Relaxed structures: Y3PS2

In Y3PS2, every S atom was replaced by Se or Te. Each began in the structure of Y3PS2, and the atoms and the lattice relaxed within its symmetry.

Y3PS2 (P-3m1), relaxed in vdW-DF3-opt2 (Quantum ESPRESSO):
{"group": "P-3m1", "cell": {"a": 3.921, "c": 9.594}, "sites": [["P", "1b", 0, 0, 0.5], ["S", "2d", "1/3", "2/3", 0.8357], ["Y", "1a", 0, 0, 0], ["Y", "2d", "1/3", "2/3", 0.3364]]}

Y3PS2 (P-3m1), relaxed in MS2 (VASP):
{"group": "P-3m1", "cell": {"a": 3.937, "c": 9.623}, "sites": [["P", "1b", 0, 0, 0.5], ["S", "2d", "1/3", "2/3", 0.8359], ["Y", "1a", 0, 0, 0], ["Y", "2d", "1/3", "2/3", 0.337]]}

Y3PSe2 (P-3m1), relaxed in vdW-DF3-opt2 (Quantum ESPRESSO):
{"group": "P-3m1", "cell": {"a": 4.017, "c": 9.932}, "sites": [["P", "1b", 0, 0, 0.5], ["Se", "2d", "1/3", "2/3", 0.8311], ["Y", "1a", 0, 0, 0], ["Y", "2d", "1/3", "2/3", 0.3479]]}

Y3PSe2 (P-3m1), relaxed in MS2 (VASP):
{"group": "P-3m1", "cell": {"a": 4.03, "c": 9.954}, "sites": [["P", "1b", 0, 0, 0.5], ["Se", "2d", "1/3", "2/3", 0.8313], ["Y", "1a", 0, 0, 0], ["Y", "2d", "1/3", "2/3", 0.3479]]}

Y3PTe2 (P-3m1), relaxed in vdW-DF3-opt2 (Quantum ESPRESSO):
{"group": "P-3m1", "cell": {"a": 4.158, "c": 10.608}, "sites": [["P", "1b", 0, 0, 0.5], ["Te", "2d", "1/3", "2/3", 0.8233], ["Y", "1a", 0, 0, 0], ["Y", "2d", "1/3", "2/3", 0.3652]]}

Y3PTe2 (P-3m1), relaxed in MS2 (VASP):
{"group": "P-3m1", "cell": {"a": 4.162, "c": 10.647}, "sites": [["P", "1b", 0, 0, 0.5], ["Te", "2d", "1/3", "2/3", 0.8235], ["Y", "1a", 0, 0, 0], ["Y", "2d", "1/3", "2/3", 0.365]]}

Y3PSe2 (P-3m1), held on the lattice of Y3PS2, relaxed in r2SCAN (our DFT code):
{"group": "P-3m1", "cell": {"a": 3.947, "c": 9.664}, "sites": [["P", "1b", 0, 0, 0.5], ["Se", "2d", "1/3", "2/3", 0.8313], ["Y", "1a", 0, 0, 0], ["Y", "2d", "1/3", "2/3", 0.3462]]}

Y3PSe2 (P-3m1), held on the lattice of Y3PS2, relaxed in PBEsol (our DFT code):
{"group": "P-3m1", "cell": {"a": 3.899, "c": 9.538}, "sites": [["P", "1b", 0, 0, 0.5], ["Se", "2d", "1/3", "2/3", 0.8308], ["Y", "1a", 0, 0, 0], ["Y", "2d", "1/3", "2/3", 0.3452]]}

Y3PSe2 (P-3m1), held on the lattice of Y3PS2, relaxed in vdW-DF3-opt2 (Quantum ESPRESSO):
{"group": "P-3m1", "cell": {"a": 3.921, "c": 9.595}, "sites": [["P", "1b", 0, 0, 0.5], ["Se", "2d", "1/3", "2/3", 0.8308], ["Y", "1a", 0, 0, 0], ["Y", "2d", "1/3", "2/3", 0.3457]]}

Y3PSe2 (P-3m1), held on the lattice of Y3PS2, relaxed in MS2 (VASP):
{"group": "P-3m1", "cell": {"a": 3.937, "c": 9.625}, "sites": [["P", "1b", 0, 0, 0.5], ["Se", "2d", "1/3", "2/3", 0.8311], ["Y", "1a", 0, 0, 0], ["Y", "2d", "1/3", "2/3", 0.3456]]}
